Relaxed structures: Y2Pd2Ga3

One point defect at a time was put into Y2Pd2Ga3: Ga vacancy (6-fold site); Pd-on-Y antisite; Pd vacancy. The perfect cell has 28 atoms. Its lattice was held, and the atoms relaxed.

Y2Pd2Ga3 (C2/m), relaxed in r2SCAN (VASP):
{"group": "C2/m", "cell": {"a": 10.005, "b": 4.361, "c": 6.619, "beta": 113.43}, "sites": [["Ga", "2a", 0, 0, 0], ["Ga", "4i", 0.1121, 0, 0.4379], ["Pd", "4i", 0.1356, 0.5, 0.2242], ["Y", "4i", 0.1521, 0.5, 0.7733]]}

Y2Pd2Ga3 (C2/m), relaxed in PBEsol (VASP):
{"group": "C2/m", "cell": {"a": 9.91, "b": 4.324, "c": 6.568, "beta": 113.39}, "sites": [["Ga", "2a", 0, 0, 0], ["Ga", "4i", 0.1133, 0, 0.4395], ["Pd", "4i", 0.1349, 0.5, 0.2215], ["Y", "4i", 0.1522, 0.5, 0.7734]]}

A neutral Ga vacancy (6-fold site) in Y2Pd2Ga3 (C2/m), 28-atom cell, relaxed in r2SCAN (VASP):
{"group": "C2/m", "cell": {"a": 13.238, "b": 8.722, "c": 10.005, "beta": 113.43}, "sites": [["Ga", "2b", 0, 0.5, 0], ["Ga", "4h", 0, 0.2477, 0.5], ["Ga", "4i", 0.2029, 0, 0.1093], ["Ga", "4i", 0.2231, 0.5, 0.1055], ["Ga", "8j", 0.2184, 0.2506, 0.612], ["Pd", "4i", 0.1111, 0.5, 0.6335], ["Pd", "4i", 0.113, 0, 0.6418], ["Pd", "8j", 0.1112, 0.2546, 0.1373], ["Y", "4i", 0.1116, 0, 0.3462], ["Y", "4i", 0.1158, 0.5, 0.3477], ["Y", "8j", 0.1152, 0.259, 0.8494]]}

A neutral Ga vacancy (6-fold site) in Y2Pd2Ga3 (C2/m), 28-atom cell, relaxed in PBEsol (VASP):
{"group": "C2/m", "cell": {"a": 13.137, "b": 8.649, "c": 9.91, "beta": 113.39}, "sites": [["Ga", "2b", 0, 0.5, 0], ["Ga", "4h", 0, 0.2481, 0.5], ["Ga", "4i", 0.2025, 0, 0.1079], ["Ga", "4i", 0.2228, 0.5, 0.1082], ["Ga", "8j", 0.2197, 0.2506, 0.6136], ["Pd", "4i", 0.1108, 0.5, 0.6339], ["Pd", "4i", 0.112, 0, 0.6396], ["Pd", "8j", 0.1091, 0.254, 0.1356], ["Y", "4i", 0.111, 0, 0.3447], ["Y", "4i", 0.1151, 0.5, 0.3476], ["Y", "8j", 0.1157, 0.2589, 0.8494]]}

A neutral Pd-on-Y antisite in Y2Pd2Ga3 (C2/m), 28-atom cell, relaxed in r2SCAN (VASP):
28
Lattice="-2.634 4.3612 6.0723 -2.634 -4.3612 6.0723 10.0052 0 0.004" pbc="T T T"
Ga 0.048 0 0.04
Pd 2.667 0 0.918
Pd 5.574 0 1.369
Ga 0.09 0 2.75
Ga 2.379 -1.878 3.268
Ga 2.379 1.878 3.268
Ga 7.333 0 3.407
Pd 6.64 -2.178 4.737
Y 4.457 0 4.692
Pd 6.64 2.178 4.737
Y -0.445 -2.298 4.808
Y -0.445 2.298 4.808
Pd 1.549 0 4.948
Ga -2.567 0 6.043
Ga 2.466 -2.227 6.055
Ga 2.466 2.227 6.055
Pd -1.892 -2.192 7.441
Pd -1.892 2.192 7.441
Y 5.234 -2.201 7.503
Pd 3.115 0 7.475
Y 5.234 2.201 7.503
Y 0.198 0 7.615
Ga 2.318 -2.193 8.74
Ga -2.669 0 8.688
Ga 2.318 2.193 8.74
Ga 4.799 0 9.497
Pd -0.943 0 10.698
Y 1.898 0 10.759

A neutral Pd-on-Y antisite in Y2Pd2Ga3 (C2/m), 28-atom cell, relaxed in PBEsol (VASP):
28
Lattice="-2.6097 4.3244 6.0278 -2.6097 -4.3244 6.0278 9.91 0 0.0027" pbc="T T T"
Ga 0.052 0 0.04
Pd 2.663 0 0.951
Pd 5.517 0 1.354
Ga 0.067 0 2.739
Ga 2.361 -1.829 3.215
Ga 2.361 1.829 3.215
Ga 7.253 0 3.364
Pd 6.58 -2.159 4.715
Y 4.411 0 4.655
Pd 6.58 2.159 4.715
Y -0.436 -2.28 4.772
Y -0.436 2.28 4.772
Pd 1.524 0 4.923
Ga 2.435 -2.209 6.006
Ga -2.544 0 5.998
Ga 2.435 2.209 6.006
Pd -1.878 -2.174 7.366
Y 5.183 -2.178 7.442
Pd 3.08 0 7.4
Pd -1.878 2.174 7.366
Y 5.183 2.178 7.442
Y 0.192 0 7.567
Ga -2.639 0 8.637
Ga 2.314 -2.167 8.69
Ga 2.314 2.167 8.69
Ga 4.736 0 9.417
Pd -0.938 0 10.633
Y 1.876 0 10.692

A neutral Pd vacancy in Y2Pd2Ga3 (C2/m), 28-atom cell, relaxed in r2SCAN (VASP):
27
Lattice="-2.634 4.3612 6.0723 -2.634 -4.3612 6.0723 10.0052 0 0.004" pbc="T T T"
Y 2.908 0 1.317
Pd 5.788 0 1.337
Ga -0.064 0 2.598
Ga 2.431 -2.161 3.429
Ga 7.339 0 3.421
Ga 2.431 2.161 3.429
Pd 6.595 -2.164 4.726
Y -0.489 -2.141 4.666
Y 4.289 0 4.733
Y -0.489 2.141 4.666
Pd 6.595 2.164 4.726
Ga 2.339 -2.167 6.08
Ga -2.556 0 6.061
Ga 2.339 2.167 6.08
Y 5.234 -2.152 7.436
Y 0.301 0 7.448
Y 5.234 2.152 7.436
Pd -1.868 -2.196 7.471
Pd 3.15 0 7.499
Pd -1.868 2.196 7.471
Ga -2.658 0 8.727
Ga 2.342 -2.213 8.757
Ga 2.342 2.213 8.757
Ga 4.814 0 9.527
Pd -1.023 0 10.741
Y 1.856 0 10.766
Ga -5.228 0 12.116

A neutral Pd vacancy in Y2Pd2Ga3 (C2/m), 28-atom cell, relaxed in PBEsol (VASP):
27
Lattice="-2.6097 4.3244 6.0278 -2.6097 -4.3244 6.0278 9.91 0 0.0027" pbc="T T T"
Y 2.89 0 1.297
Pd 5.743 0 1.304
Ga 0.004 0 2.637
Ga 2.389 -2.137 3.387
Ga 7.275 0 3.386
Ga 2.389 2.137 3.387
Y -0.493 -2.13 4.639
Y -0.493 2.13 4.639
Pd 6.529 -2.147 4.708
Y 4.248 0 4.696
Pd 6.529 2.147 4.708
Ga 2.312 -2.139 6.03
Ga -2.562 0 6.021
Ga 2.312 2.139 6.03
Pd -1.854 -2.177 7.395
Y 5.181 -2.137 7.382
Y 0.293 0 7.373
Pd 3.114 0 7.435
Y 5.181 2.137 7.382
Pd -1.854 2.177 7.395
Ga 2.327 -2.202 8.696
Ga -2.624 0 8.674
Ga 2.327 2.202 8.696
Ga 4.761 0 9.452
Pd -1.007 0 10.677
Y 1.839 0 10.677
Ga -5.191 0 12.042
